Computed properties of Sn7Ge3Pb2 (P3m1)

This crystal was derived from Sn7Ge3Si2 (P3m1; itself made from Sn by substitution) by replacing Si by Pb.

GPAW relaxed the cell in PBE, with GPAW's PBE PAW data sets, plane waves to 550 eV, Gaussian smearing of 0.1 eV. A copy was also relaxed with the machine-learned potential MACE-MPA-0.

Computing times, on virtual CPUs of a shared server
Method | k-points | One run
PBE (GPAW) | 7×7×1 | 2.7 min on 4 CPUs
TPSS (VASP) | 7×7×1 | not given
HSEsol (VASP) | 4×4×1 | not given
MACE-MPA-0 | n/a | under 1 s on 1 CPU
One run is the wall time to compute the 12-atom cell from scratch, at fixed geometry with those k-points, plus any analysis of its bands, orbitals and charges, which differs between methods.

The crystal is trigonal (P3m1). Its primitive cell in POSCAR format:
Sn7Ge3Pb2
1.0
3.9678 2.2908 0
-3.9678 2.2908 0
0 0 22.6589
Pb Ge Sn
2 3 7
Direct
0.6667 0.3333 0.4393
0.6667 0.3333 0.5735
0 0 0.1341
0 0 0.2452
0.3333 0.6667 0.4003
0.6667 0.3333 0.0984
0.3333 0.6667 0.2812
0 0 0.6276
0 0 0.7534
0.3333 0.6667 0.7995
0.3333 0.6667 0.926
0.6667 0.3333 0.9714

At 0 K, MACE-MPA-0 finds no imaginary vibration in a supercell of 48 atoms. In PBE it is unstable against its elements.

Formation energy (eV/atom): PBE gives 0.086, MACE-MPA-0 gives 0.098
Volume per atom (Å³): PBE gives 34.33, MACE-MPA-0 gives 33.64
Bulk modulus (GPa): MACE-MPA-0 gives 34

It has no band gap in PBE.